Se7S (Cm)

Se7S was built from Te (Pmc21) by replacing Te by Se, then replacing 12.5% of the Se by S in an ordered pattern.

PBE+D3(BJ): plane-wave DFT (VASP), gave the structure

Computing times, on virtual CPUs of a shared server
Method | k-points | Work | Runs | Total CPU time
PBE+D3(BJ) (VASP) | 8×8×4 | 5 cells of 8 atoms, relaxed | 50 | 81 min
This crystal was computed as one of a series. A total includes any relaxation, mostly from another method's geometry, and further runs for band edges, spin states, other properties or references, whose cells and meshes can differ.

The formation energy's elemental references include the S8 molecule. The density of states is a broadened average over interpolated bands, and can be 20% or more from the value at the Fermi level itself.

Method | Formation energy (eV/atom) | Volume per atom (Å³) | Density of states within 0.4 eV of E_F (states/eV per atom)
PBE+D3(BJ) | 0.114 | 22.80 | 0.46

It has no band gap in PBE+D3(BJ), and the states at the Fermi level are mainly Se p.

In PBE+D3(BJ) it is unstable against its elements.

The crystal is monoclinic (Cm). Its primitive cell in fractional coordinates:
a, b, c = 4.956, 4.956, 8.144 Å; α, β, γ = 89.79°, 90.21°, 114.24°
S 0.9553 0.5447 0.2279
Se 0.4626 0.0374 0.2357
Se 0.0367 0.4633 0.7316
Se 0.5392 0.9608 0.7333
Se 0.7846 0.7154 0.0046
Se 0.2824 0.2176 0.9964
Se 0.2183 0.2817 0.4933
Se 0.7208 0.7792 0.4973